Crystal record: RbLi3Al4H4 (Pm)

RbLi3Al4H4 was derived from KGaH (R-3m) by replacing 25% of the K by Rb in an ordered pattern, then replacing K by Li, then replacing Ga by Al.

Method
The geometry is from PBEsol (VASP, 520 eV cutoff) under symmetry constraints. Single-point runs followed with the hybrid HSE06 (VASP). Values from the machine-learned potential PET-OMAD-S follow a separate relaxation.

Computing times, on virtual CPUs of a shared Intel Xeon server
Method | k-points | One run
PBEsol (VASP) | 6×4×3 | not given
r2SCAN (GPAW) | 6×4×3 | 2.1 min on 2 CPUs
HSE06 (VASP) | 3×2×2 | not given
ωB97X (VASP) | 3×2×2 | not given
PET-OMAD-S | n/a | under 1 s on 1 CPU
One run is the wall time to compute the 12-atom cell from scratch, at fixed geometry with those k-points, plus any analysis of its bands, orbitals and charges, which differs between methods.

A machine-learned potential finds that this structure, once disturbed, distorts and gains at least 6 meV per atom.

Structure
Monoclinic, Pm (No. 6), with a = 7.080 Å, b = 4.520 Å, c = 7.576 Å, β = 102.4°
H 1b (0.675, 1/2, 0.869), 1a (0.741, 0, 0.225), 1a (0.211, 0, 0.762), 1b (0.306, 1/2, 0.171)
Rb 1b (0.353, 1/2, 0.602)
Li 1a (0.185, 0, 0.009), 1a (0.772, 0, 0.977), 1b (0.843, 1/2, 0.431)
Al 1b (0.897, 1/2, 0.817), 1a (0.985, 0, 0.314), 1a (0.967, 0, 0.661), 1b (0.066, 1/2, 0.163)

Rb has 3 H at 2.70 to 2.85 Å.

Stability
At 0 K, PET-OMAD-S finds it unstable, with imaginary vibration at the zone centre (down to 157i cm⁻¹).

Properties
Property | PBEsol | HSE06 | PET-OMAD-S
Band gap (eV) | 0.12 | 0.53 | n/a
Formation energy (eV/atom) | −0.067 | n/a | −0.061
Volume per atom (Å³) | 19.73 | n/a | 19.10

ωB97X typically makes a semiconductor's gap 4.2 eV too wide. The hybrid ωB97X in the program VASP disagrees on the band gap, giving 4.11 eV.